Relaxed structures: KMgF3

The amount of Cu in KMgF3 was varied, by putting it in place of one Mg atom in cells of 40 and 20 atoms. In each cell the atoms and the lattice relaxed.

KMgF3 (Pm-3m), relaxed in LDA+U (SIESTA):
{"group": "Pm-3m", "cell": {"a": 3.929}, "sites": [["F", "3c", 0, 0.5, 0.5], ["K", "1a", 0, 0, 0], ["Mg", "1b", 0.5, 0.5, 0.5]]}

Cu substituting for Mg in KMgF3 (Pm-3m), 12.5% Cu, spin-polarized, relaxed in r2SCAN (VASP):
{"group": "Pm-3m", "cell": {"a": 7.958}, "sites": [["Cu", "1a", 0, 0, 0], ["F", "6e", 0, 0, 0.253], ["F", "6f", 0.25, 0.5, 0.5], ["F", "12h", 0, 0.2501, 0.5], ["K", "8g", 0.2497, 0.2497, 0.2497], ["Mg", "1b", 0.5, 0.5, 0.5], ["Mg", "3c", 0, 0.5, 0.5], ["Mg", "3d", 0, 0, 0.5]]}

Cu substituting for Mg in KMgF3 (Pm-3m), 12.5% Cu, spin-polarized, relaxed in PBE (GPAW):
{"group": "Pm-3m", "cell": {"a": 8.118}, "sites": [["Cu", "1a", 0, 0, 0], ["F", "6e", 0, 0, 0.2532], ["F", "6f", 0.2499, 0.5, 0.5], ["F", "12h", 0, 0.25, 0.5], ["K", "8g", 0.2496, 0.2496, 0.2496], ["Mg", "1b", 0.5, 0.5, 0.5], ["Mg", "3c", 0, 0.5, 0.5], ["Mg", "3d", 0, 0, 0.5]]}

Cu substituting for Mg in KMgF3 (Pm-3m), 12.5% Cu, spin-polarized, relaxed in LDA+U (SIESTA):
{"group": "Pm-3m", "cell": {"a": 7.865}, "sites": [["Cu", "1a", 0, 0, 0], ["F", "6e", 0, 0, 0.2517], ["F", "6f", 0.2499, 0.5, 0.5], ["F", "12h", 0, 0.25, 0.5], ["K", "8g", 0.2496, 0.2496, 0.2496], ["Mg", "1b", 0.5, 0.5, 0.5], ["Mg", "3c", 0, 0.5, 0.5], ["Mg", "3d", 0, 0, 0.5]]}

Cu substituting for Mg in KMgF3 (Pm-3m), 25% Cu, spin-polarized, relaxed in r2SCAN (VASP):
{"group": "Im-3m", "cell": {"a": 7.971}, "sites": [["Cu", "2a", 0, 0, 0], ["F", "12d", 0, 0.25, 0.5], ["F", "12e", 0, 0, 0.253], ["K", "8c", 0.25, 0.25, 0.25], ["Mg", "6b", 0, 0, 0.5]]}

Cu substituting for Mg in KMgF3 (Pm-3m), 25% Cu, spin-polarized, relaxed in PBE (GPAW):
{"group": "Im-3m", "cell": {"a": 8.137}, "sites": [["Cu", "2a", 0, 0, 0], ["F", "12d", 0, 0.25, 0.5], ["F", "12e", 0, 0, 0.2532], ["K", "8c", 0.25, 0.25, 0.25], ["Mg", "6b", 0, 0, 0.5]]}

Cu substituting for Mg in KMgF3 (Pm-3m), 25% Cu, spin-polarized, relaxed in LDA+U (SIESTA):
{"group": "Im-3m", "cell": {"a": 7.874}, "sites": [["Cu", "2a", 0, 0, 0], ["F", "12d", 0, 0.25, 0.5], ["F", "12e", 0, 0, 0.2516], ["K", "8c", 0.25, 0.25, 0.25], ["Mg", "6b", 0, 0, 0.5]]}
